Relaxed structures: NiTi

A uniaxial stress strained NiTi along [0001]. Positive strain is tensile. The atoms and the rest of the lattice relaxed, so that the only stress is the imposed one.

NiTi (P31m), spin-polarized, relaxed in PBEsol (VASP):
{"group": "P31m", "cell": {"a": 7.162, "c": 5.286}, "sites": [["Ni", "1a", 0, 0, 0.5376], ["Ni", "2b", "1/3", "2/3", 0.3668], ["Ni", "3c", 0, 0.3586, 0.0874], ["Ni", "3c", 0, 0.6879, 0.8108], ["Ti", "1a", 0, 0, 0.9931], ["Ti", "2b", "1/3", "2/3", 0.9043], ["Ti", "3c", 0, 0.3424, 0.5942], ["Ti", "3c", 0, 0.6804, 0.2914]]}

NiTi (P31m), -2% uniaxial strain along [0001], spin-polarized, relaxed in PBEsol (VASP):
{"group": "P31m", "cell": {"a": 7.219, "c": 5.18}, "sites": [["Ni", "1a", 0, 0, 0.5367], ["Ni", "2b", "1/3", "2/3", 0.3679], ["Ni", "3c", 0, 0.3576, 0.086], ["Ni", "3c", 0, 0.6883, 0.8116], ["Ti", "1a", 0, 0, 0.003], ["Ti", "2b", "1/3", "2/3", 0.8981], ["Ti", "3c", 0, 0.3382, 0.5935], ["Ti", "3c", 0, 0.6754, 0.2931]]}

NiTi (P31m), -1% uniaxial strain along [0001], spin-polarized, relaxed in PBEsol (VASP):
{"group": "P31m", "cell": {"a": 7.19, "c": 5.233}, "sites": [["Ni", "1a", 0, 0, 0.537], ["Ni", "2b", "1/3", "2/3", 0.3675], ["Ni", "3c", 0, 0.3581, 0.0867], ["Ni", "3c", 0, 0.6881, 0.8111], ["Ti", "1a", 0, 0, 0.9978], ["Ti", "2b", "1/3", "2/3", 0.9014], ["Ti", "3c", 0, 0.3403, 0.5939], ["Ti", "3c", 0, 0.6779, 0.2922]]}

NiTi (P31m), +1% uniaxial strain along [0001], spin-polarized, relaxed in PBEsol (VASP):
{"group": "P31m", "cell": {"a": 7.135, "c": 5.338}, "sites": [["Ni", "1a", 0, 0, 0.5383], ["Ni", "2b", "1/3", "2/3", 0.366], ["Ni", "3c", 0, 0.359, 0.088], ["Ni", "3c", 0, 0.6878, 0.8105], ["Ti", "1a", 0, 0, 0.9887], ["Ti", "2b", "1/3", "2/3", 0.9071], ["Ti", "3c", 0, 0.3445, 0.5945], ["Ti", "3c", 0, 0.6828, 0.2906]]}

NiTi (P31m), +2% uniaxial strain along [0001], spin-polarized, relaxed in PBEsol (VASP):
{"group": "P31m", "cell": {"a": 7.108, "c": 5.391}, "sites": [["Ni", "1a", 0, 0, 0.5393], ["Ni", "2b", "1/3", "2/3", 0.365], ["Ni", "3c", 0, 0.3594, 0.0886], ["Ni", "3c", 0, 0.6876, 0.8102], ["Ti", "1a", 0, 0, 0.9848], ["Ti", "2b", "1/3", "2/3", 0.9096], ["Ti", "3c", 0, 0.3466, 0.5948], ["Ti", "3c", 0, 0.6852, 0.29]]}

NiTi (P31m), +2% uniaxial strain along [0001], other dimensions held, spin-polarized, relaxed in PBEsol (VASP):
{"group": "P31m", "cell": {"a": 7.162, "c": 5.391}, "sites": [["Ni", "1a", 0, 0, 0.5384], ["Ni", "2b", "1/3", "2/3", 0.3654], ["Ni", "3c", 0, 0.3593, 0.0882], ["Ni", "3c", 0, 0.6877, 0.8106], ["Ti", "1a", 0, 0, 0.9846], ["Ti", "2b", "1/3", "2/3", 0.91], ["Ti", "3c", 0, 0.3448, 0.5951], ["Ti", "3c", 0, 0.6833, 0.2895]]}
